Relaxed structures: Ca2Pt2In3Sn

The amount of Zn in Ca2Pt2In3Sn was varied, by putting it in place of one In atom (next to 5 Ca, 3 In, 3 Pt and 1 Sn) in cells of 32 and 16 atoms. In each cell the atoms and the lattice relaxed.

Ca2Pt2In3Sn (Cm), relaxed in HSE06:
{"group": "Cm", "cell": {"a": 10.638, "b": 4.439, "c": 7.696, "beta": 90.39}, "sites": [["Ca", "2a", 0.0001, 0, 0.9997], ["Ca", "2a", 0.3631, 0.5, 0.5001], ["In", "2a", 0.0718, 0.5, 0.3029], ["In", "2a", 0.0769, 0.5, 0.7015], ["In", "2a", 0.288, 0, 0.801], ["Pt", "2a", 0.1464, 0, 0.4968], ["Pt", "2a", 0.2185, 0.5, 0.0066], ["Sn", "2a", 0.287, 0, 0.1996]]}

Ca2Pt2In3Sn (Cm), relaxed in HSE12s:
{"group": "Cm", "cell": {"a": 10.628, "b": 4.434, "c": 7.706, "beta": 90.39}, "sites": [["Ca", "2a", 0.3636, 0.5, 0.5001], ["Ca", "2a", 0.4995, 0.5, 0.9997], ["In", "2a", 0.0723, 0.5, 0.3032], ["In", "2a", 0.0773, 0.5, 0.7012], ["In", "2a", 0.2874, 0, 0.8013], ["Pt", "2a", 0.1469, 0, 0.4966], ["Pt", "2a", 0.2181, 0.5, 0.0066], ["Sn", "2a", 0.2867, 0, 0.1993]]}

Zn substituting for In (next to 5 Ca, 3 In, 3 Pt and 1 Sn) in Ca2Pt2In3Sn (Cm), 8.33% Zn, relaxed in r2SCAN:
32
Lattice="0 8.8371 0 -0.0307 -4.4185 7.6827 10.5799 0 -0.0048" pbc="T T T"
Pt 7.606 0 0.037
Pt 2.319 2.204 0.017
Pt 7.613 4.419 0.034
Pt 2.319 6.633 0.017
Sn 3.047 0 1.488
Sn 8.326 2.209 1.532
Sn 3.04 4.419 1.535
Sn 8.326 6.628 1.532
In 6.022 0 2.327
In 0.772 2.212 2.319
In 6.04 4.419 2.31
In 0.772 6.625 2.319
Pt 1.554 0 3.803
Ca 9.128 0 3.842
Pt 6.816 2.211 3.82
Ca 9.125 4.419 3.843
Pt 6.816 6.626 3.82
Ca 3.815 2.259 3.908
Pt 1.566 4.419 3.86
Ca 3.815 6.578 3.908
In 0.806 -2.223 5.388
In 6.076 0 5.396
In 0.806 2.223 5.388
In 6.014 4.419 5.399
In 8.327 -2.218 6.138
In 3.042 0 6.141
In 8.327 2.218 6.138
Zn 2.886 4.419 6.191
Ca 5.245 -2.237 7.666
Ca -0.02 0 7.658
Ca 5.245 2.237 7.666
Ca -0.002 4.419 7.662

Zn substituting for In (next to 5 Ca, 3 In, 3 Pt and 1 Sn) in Ca2Pt2In3Sn (Cm), 8.33% Zn, relaxed in PBEsol:
32
Lattice="0 8.7785 0 -0.0267 -4.3893 7.6295 10.4782 0 0.0004" pbc="T T T"
Pt 7.534 0 0.038
Pt 2.301 2.189 0.015
Pt 7.542 4.389 0.037
Pt 2.301 6.59 0.015
Sn 3.03 0 1.48
Sn 8.258 2.194 1.529
Sn 3.021 4.389 1.527
Sn 8.258 6.584 1.529
In 5.955 0 2.312
In 0.751 2.199 2.301
In 5.971 4.389 2.298
In 0.751 6.579 2.301
Pt 1.539 0 3.779
Ca 9.032 0 3.822
Pt 6.75 2.197 3.801
Pt 1.553 4.389 3.838
Ca 9.028 4.389 3.824
Pt 6.75 6.581 3.801
Ca 3.77 2.242 3.885
Ca 3.77 6.536 3.885
In 0.787 -2.207 5.352
In 6.009 0 5.361
In 0.787 2.207 5.352
In 5.935 4.389 5.369
In 8.262 -2.203 6.097
In 3.028 0 6.096
In 8.262 2.203 6.097
Zn 2.885 4.389 6.145
Ca 5.211 -2.218 7.614
Ca -0.006 0 7.603
Ca 5.211 2.218 7.614
Ca 0.012 4.389 7.606

Zn substituting for In (next to 5 Ca, 3 In, 3 Pt and 1 Sn) in Ca2Pt2In3Sn (Cm), 8.33% Zn, relaxed in HSE06:
32
Lattice="0 8.8471 0 -0.0362 -4.4236 7.7154 10.5752 0 -0.0124" pbc="T T T"
Pt 7.6 0 0.038
Pt 2.311 2.214 0.027
Pt 7.606 4.424 0.034
Pt 2.311 6.633 0.027
Sn 3.029 0 1.495
Sn 8.31 2.212 1.527
Sn 3.031 4.424 1.54
Sn 8.31 6.635 1.527
In 6.023 0 2.332
In 0.774 2.211 2.331
In 6.041 4.424 2.316
In 0.774 6.636 2.331
Pt 1.556 0 3.82
Ca 9.126 0 3.849
Pt 6.822 2.212 3.827
Ca 9.123 4.424 3.848
Pt 6.822 6.636 3.827
Ca 3.818 2.253 3.909
Pt 1.564 4.424 3.862
Ca 3.818 6.594 3.909
In 0.813 -2.228 5.41
In 6.081 0 5.412
In 0.813 2.228 5.41
In 6.031 4.424 5.412
In 8.311 -2.218 6.166
In 3.024 0 6.175
In 8.311 2.218 6.166
Zn 2.873 4.424 6.222
Ca 5.229 -2.239 7.693
Ca -0.032 0 7.69
Ca 5.229 2.239 7.693
Ca -0.018 4.424 7.695

Zn substituting for In (next to 5 Ca, 3 In, 3 Pt and 1 Sn) in Ca2Pt2In3Sn (Cm), 16.7% Zn, relaxed in r2SCAN:
16
Lattice="5.2684 2.2098 0.0045 -5.2623 6.6147 -0.0005 -0.0249 -4.4088 7.6544" pbc="T T T"
Pt 2.305 2.216 0.012
Pt -2.941 4.406 0.015
Sn -2.228 2.202 1.48
Sn -2.233 6.62 1.529
In 0.757 2.203 2.324
In -4.492 4.414 2.305
Pt 1.554 4.412 3.794
Ca -1.449 -0.05 3.896
Pt 1.566 -0.001 3.855
Ca -1.452 4.463 3.9
In 0.754 -2.195 5.37
In 0.815 2.198 5.375
In -2.224 2.211 6.116
Zn 2.879 0.004 6.172
Ca 5.229 -2.17 7.621
Ca -0.009 -0.019 7.623

Zn substituting for In (next to 5 Ca, 3 In, 3 Pt and 1 Sn) in Ca2Pt2In3Sn (Cm), 16.7% Zn, relaxed in PBEsol:
16
Lattice="5.2162 2.196 0.0085 -5.2092 6.5711 -0.0047 -0.0192 -4.3802 7.6033" pbc="T T T"
Pt 2.283 2.203 0.008
Pt -2.906 4.376 0.011
Sn -2.193 2.186 1.47
Sn -2.2 6.578 1.52
In 0.741 2.187 2.306
In -4.457 4.386 2.285
Pt 1.553 -0.002 3.836
Pt 1.538 4.385 3.772
Ca -1.439 -0.047 3.87
Ca -1.447 4.431 3.876
In 0.723 -2.183 5.339
In 0.8 2.186 5.34
Zn 2.881 0.004 6.128
In -2.186 2.196 6.069
Ca 5.193 -2.16 7.574
Ca 0.011 -0.014 7.571

Zn substituting for In (next to 5 Ca, 3 In, 3 Pt and 1 Sn) in Ca2Pt2In3Sn (Cm), 16.7% Zn, relaxed in HSE06:
16
Lattice="5.2655 2.2118 -0.0013 -5.2633 6.6302 0.0039 -0.0309 -4.4186 7.691" pbc="T T T"
Pt 2.298 2.212 0.023
Pt -2.95 4.423 0.029
Sn -2.246 2.208 1.491
Sn -2.244 6.634 1.538
In 0.758 2.208 2.336
In -4.49 4.42 2.321
Pt 1.554 4.419 3.808
Ca -1.447 -0.041 3.905
Pt 1.565 0 3.857
Ca -1.448 4.463 3.907
In 0.775 -2.197 5.392
In 0.819 2.2 5.398
Zn 2.863 0.003 6.203
In -2.241 2.214 6.156
Ca 5.215 -2.179 7.65
Ca -0.028 -0.022 7.659

Zn substituting for In (next to 5 Ca, 3 In, 3 Pt and 1 Sn) in Ca2Pt2In3Sn (Cm), 16.7% Zn, relaxed in HSE12s:
16
Lattice="5.2648 2.2104 -0.0035 -5.2619 6.6242 0.0058 -0.0343 -4.4152 7.6993" pbc="T T T"
Pt 2.294 2.209 0.025
Pt -2.954 4.421 0.032
Sn -2.252 2.207 1.492
Sn -2.247 6.628 1.54
In 0.761 2.206 2.34
In -4.485 4.416 2.328
Pt 1.557 4.414 3.811
Ca -1.442 -0.04 3.906
Pt 1.566 0 3.857
Ca -1.443 4.458 3.908
In 0.782 -2.194 5.396
In 0.823 2.197 5.401
Zn 2.853 0.002 6.209
In -2.248 2.212 6.165
Ca 5.206 -2.177 7.657
Ca -0.038 -0.022 7.669
